Relaxed structures: ScPdAuZn

Films of ScPdAuZn with (110) faces were cut to different thicknesses. Each has the bulk's composition, and bare surfaces. The in-plane lattice was held at the bulk's, and all atoms relaxed.

ScPdAuZn (F-43m), relaxed in r2SCAN+D3(BJ):
{"group": "F-43m", "cell": {"a": 6.378}, "sites": [["Au", "4d", 0.25, 0.25, 0.75], ["Pd", "4c", 0.25, 0.25, 0.25], ["Sc", "4a", 0, 0, 0], ["Zn", "4b", 0, 0, 0.5]]}

The (110) surface of ScPdAuZn (F-43m), 6.8 Å film, relaxed in r2SCAN:
12
Lattice="6.4201 0 0 0 4.5397 0 0 0 17.506" pbc="T T F"
Au 1.515 0 6.432
Sc 3.195 2.27 6.431
Pd 4.888 0 6.648
Zn 6.41 2.27 6.607
Sc 0.054 0 8.753
Zn 3.199 0 8.753
Pd 1.747 2.27 8.753
Au 4.716 2.27 8.753
Pd 4.888 0 10.858
Zn 6.41 2.27 10.899
Au 1.515 0 11.074
Sc 3.195 2.27 11.075

The (110) surface of ScPdAuZn (F-43m), 6.8 Å film, relaxed in PBEsol:
12
Lattice="6.3725 0 0 0 4.506 0 0 0 17.506" pbc="T T F"
Sc 3.18 2.253 6.438
Au 1.507 0 6.465
Zn 6.363 2.253 6.612
Pd 4.851 0 6.659
Sc 0.045 0 8.753
Zn 3.168 0 8.753
Pd 1.727 2.253 8.753
Au 4.678 2.253 8.753
Pd 4.851 0 10.847
Zn 6.363 2.253 10.894
Au 1.507 0 11.041
Sc 3.18 2.253 11.068

The (110) surface of ScPdAuZn (F-43m), 6.8 Å film, relaxed in r2SCAN+D3(BJ):
12
Lattice="6.3779 0 0 0 4.5099 0 0 0 17.506" pbc="T T F"
Au 1.5 0 6.43
Sc 3.18 2.255 6.418
Pd 4.858 0 6.643
Zn 6.366 2.255 6.592
Sc 0.056 0 8.753
Zn 3.176 0 8.753
Pd 1.729 2.255 8.753
Au 4.686 2.255 8.753
Pd 4.858 0 10.863
Zn 6.366 2.255 10.914
Au 1.5 0 11.076
Sc 3.18 2.255 11.088

The (110) surface of ScPdAuZn (F-43m), 9.0 Å film, relaxed in r2SCAN:
16
Lattice="6.4201 0 0 0 4.5397 0 0 0 19.7589" pbc="T T F"
Au 1.282 0 5.99
Zn 6.272 2.27 6.401
Sc 2.953 2.27 6.64
Pd 4.764 0 6.71
Sc 0.328 0 8.5
Au 4.914 2.27 8.709
Zn 3.281 0 8.795
Pd 1.886 2.27 9.051
Pd 5.096 0 10.708
Zn 0.071 2.27 10.964
Au 1.704 0 11.05
Sc 3.538 2.27 11.259
Pd 1.554 2.27 13.049
Sc 6.163 0 13.119
Zn 3.062 0 13.358
Au 4.492 2.27 13.769

The (110) surface of ScPdAuZn (F-43m), 9.0 Å film, relaxed in PBEsol:
16
Lattice="6.3725 0 0 0 4.506 0 0 0 19.7589" pbc="T T F"
Au 1.342 0 6.121
Zn 6.291 2.253 6.492
Sc 3.002 2.253 6.623
Pd 4.759 0 6.694
Sc 0.239 0 8.568
Zn 3.218 0 8.749
Au 4.836 2.253 8.74
Pd 1.803 2.253 8.995
Pd 4.989 0 10.764
Au 1.649 0 11.019
Zn 0.032 2.253 11.01
Sc 3.426 2.253 11.19
Sc 6.188 0 13.136
Pd 1.573 2.253 13.065
Zn 3.105 0 13.267
Au 4.528 2.253 13.638

The (110) surface of ScPdAuZn (F-43m), 9.0 Å film, relaxed in r2SCAN+D3(BJ):
16
Lattice="6.3779 0 0 0 4.5099 0 0 0 19.7589" pbc="T T F"
Au 1.28 0 5.993
Zn 6.229 2.255 6.406
Sc 2.941 2.255 6.636
Pd 4.727 0 6.703
Sc 0.322 0 8.5
Au 4.882 2.255 8.718
Zn 3.261 0 8.793
Pd 1.869 2.255 9.049
Pd 5.058 0 10.71
Au 1.693 0 11.041
Zn 0.072 2.255 10.966
Sc 3.511 2.255 11.259
Sc 6.13 0 13.123
Pd 1.538 2.255 13.056
Zn 3.04 0 13.353
Au 4.469 2.255 13.765

The (110) surface of ScPdAuZn (F-43m), 11.3 Å film, relaxed in r2SCAN:
20
Lattice="6.4201 0 0 0 4.5397 0 0 0 22.0119" pbc="T T F"
Au 1.511 0 6.45
Sc 3.195 2.27 6.45
Zn 6.406 2.27 6.536
Pd 4.886 0 6.629
Zn 3.197 0 8.676
Au 4.775 2.27 8.735
Sc 0.018 0 8.759
Pd 1.655 2.27 8.75
Au 1.639 0 11.006
Pd 4.84 0 11.006
Sc 3.228 2.27 11.006
Zn 6.417 2.27 11.006
Sc 0.018 0 13.253
Zn 3.197 0 13.336
Pd 1.655 2.27 13.261
Au 4.775 2.27 13.276
Pd 4.886 0 15.383
Zn 6.406 2.27 15.476
Au 1.511 0 15.562
Sc 3.195 2.27 15.562

The (110) surface of ScPdAuZn (F-43m), 11.3 Å film, relaxed in PBEsol:
20
Lattice="6.3725 0 0 0 4.506 0 0 0 22.0119" pbc="T T F"
Au 1.507 0 6.507
Sc 3.183 2.253 6.464
Zn 6.363 2.253 6.563
Pd 4.854 0 6.659
Zn 3.171 0 8.699
Au 4.735 2.253 8.748
Sc 0.011 0 8.784
Pd 1.641 2.253 8.754
Au 1.626 0 11.006
Pd 4.787 0 11.006
Sc 3.197 2.253 11.006
Zn 6.369 2.253 11.006
Sc 0.011 0 13.227
Zn 3.171 0 13.313
Pd 1.641 2.253 13.258
Au 4.735 2.253 13.264
Pd 4.854 0 15.353
Zn 6.363 2.253 15.449
Au 1.507 0 15.505
Sc 3.183 2.253 15.548

The (110) surface of ScPdAuZn (F-43m), 11.3 Å film, relaxed in r2SCAN+D3(BJ):
20
Lattice="6.3779 0 0 0 4.5099 0 0 0 22.0119" pbc="T T F"
Sc 3.181 2.255 6.445
Au 1.502 0 6.459
Zn 6.364 2.255 6.54
Pd 4.854 0 6.633
Zn 3.175 0 8.689
Au 4.741 2.255 8.744
Sc 0.018 0 8.765
Pd 1.644 2.255 8.757
Au 1.622 0 11.006
Pd 4.807 0 11.006
Sc 3.205 2.255 11.006
Zn 6.374 2.255 11.006
Sc 0.018 0 13.247
Zn 3.175 0 13.323
Pd 1.644 2.255 13.255
Au 4.741 2.255 13.268
Pd 4.854 0 15.379
Zn 6.364 2.255 15.472
Au 1.502 0 15.553
Sc 3.181 2.255 15.567

The (110) surface of ScPdAuZn (F-43m), 13.5 Å film, relaxed in r2SCAN:
24
Lattice="6.4201 0 0 0 4.5397 0 0 0 24.2649" pbc="T T F"
Au 1.492 0 6.408
Sc 3.19 2.27 6.494
Pd 4.891 0 6.574
Zn 6.396 2.27 6.56
Zn 3.199 0 8.621
Sc 0.012 0 8.699
Pd 1.664 2.27 8.794
Au 4.763 2.27 8.796
Au 1.658 0 10.924
Pd 4.808 0 10.929
Zn 0.008 2.27 11.012
Sc 3.23 2.27 11.107
Sc 0.02 0 13.158
Zn 3.218 0 13.253
Pd 1.598 2.27 13.336
Au 4.868 2.27 13.341
Au 1.552 0 15.469
Pd 4.874 0 15.471
Sc 3.222 2.27 15.566
Zn 6.409 2.27 15.644
Zn 3.186 0 17.705
Pd 1.681 2.27 17.691
Sc 6.4 0 17.771
Au 4.702 2.27 17.857

The (110) surface of ScPdAuZn (F-43m), 13.5 Å film, relaxed in PBEsol:
24
Lattice="6.3725 0 0 0 4.506 0 0 0 24.2649" pbc="T T F"
Au 1.49 0 6.472
Sc 3.178 2.253 6.513
Pd 4.859 0 6.617
Zn 6.355 2.253 6.596
Sc 0.008 0 8.736
Zn 3.174 0 8.656
Pd 1.65 2.253 8.803
Au 4.723 2.253 8.81
Au 1.64 0 10.943
Pd 4.765 0 10.945
Zn 0.006 2.253 11.015
Sc 3.2 2.253 11.105
Sc 0.014 0 13.16
Zn 3.192 0 13.25
Pd 1.579 2.253 13.32
Au 4.826 2.253 13.322
Au 1.537 0 15.455
Pd 4.837 0 15.462
Sc 3.194 2.253 15.529
Zn 6.36 2.253 15.609
Pd 1.673 2.253 17.648
Zn 3.169 0 17.669
Sc 6.365 0 17.752
Au 4.676 2.253 17.793

The (110) surface of ScPdAuZn (F-43m), 13.5 Å film, relaxed in r2SCAN+D3(BJ):
24
Lattice="6.3779 0 0 0 4.5099 0 0 0 24.2649" pbc="T T F"
Au 1.487 0 6.427
Sc 3.176 2.255 6.491
Pd 4.856 0 6.589
Zn 6.356 2.255 6.568
Zn 3.176 0 8.645
Sc 0.014 0 8.716
Pd 1.651 2.255 8.802
Au 4.731 2.255 8.802
Au 1.638 0 10.941
Pd 4.781 0 10.943
Zn 0.006 2.255 11.016
Sc 3.207 2.255 11.099
Sc 0.018 0 13.165
Zn 3.195 0 13.249
Pd 1.592 2.255 13.322
Au 4.827 2.255 13.324
Au 1.542 0 15.463
Pd 4.84 0 15.463
Sc 3.203 2.255 15.549
Zn 6.365 2.255 15.62
Zn 3.167 0 17.697
Pd 1.668 2.255 17.675
Sc 6.365 0 17.774
Au 4.676 2.255 17.838
